Trigonal Sc3In2GaN6 from first principles

This crystal was derived from ScInN2 (P3m1; itself made from InN by substitution) by replacing 33.3% of the In by Ga in an ordered pattern.

The geometry is from PBE (our DFT code, 420 eV cutoff) under symmetry constraints. Single-point runs followed with G0W0@PBEsol (VASP). Values from the machine-learned potential MACE-MPA-0 follow a separate relaxation.

Computing times, on virtual CPUs of a shared Intel Xeon (Granite Rapids) server
Method | k-points | One run
PBE (our DFT code) | 5×5×5 | 55 s on 1 CPU
r2SCAN+D3(BJ) (our DFT code) | 5×5×5 | 41 s on 1 CPU
PBE0 (VASP) | 3×3×3 | not given
G0W0@PBEsol (VASP) | 2×2×2 | not given
MACE-MPA-0 | n/a | under 1 s on 1 CPU
One run is the wall time to compute the 12-atom cell from scratch, at fixed geometry with those k-points, plus any analysis of its bands, orbitals and charges, which differs between methods.

The G0W0@PBEsol gap is rough, as its k-mesh is coarse.

Method | Band gap (eV) | Formation energy (eV/atom) | Volume per atom (Å³) | Mean static permittivity
PBE | 1.57 | −0.836 | 14.47 | 13.6
G0W0@PBEsol | 2.22 | n/a | n/a | n/a
MACE-MPA-0 | n/a | −0.908 | 14.42 | n/a

In PBE the gap is direct in this ordered cell; the valence edge is mainly N p; the conduction edge is mainly N s and In s. The hybrid PBE0 in the program VASP disagrees on the band gap, giving 3.29 eV.

At 0 K, PBE finds no imaginary vibration at the zone centre. Its PBE energy of mixing from ScInN2 and ScGaN2 in the P3m1 structure is −7 meV/atom.

The crystal is trigonal (R3). Its primitive cell in POSCAR format:
Sc3In2GaN6
1.0
-5.2622 3.0381 0
-5.2622 -3.0381 0
3.5081 0 5.4292
N Sc Ga In
6 3 1 2
Direct
0.2921 0.2921 0.8762
0.6356 0.6356 0.9068
0.9619 0.9619 0.8856
0.1316 0.8171 0.3819
0.4332 0.1316 0.3819
0.8171 0.4332 0.3819
0.001 0.6656 0.9908
0.3242 0.001 0.9908
0.6656 0.3242 0.9908
0.1689 0.1689 0.5068
0.5007 0.5007 0.502
0.8281 0.8281 0.4842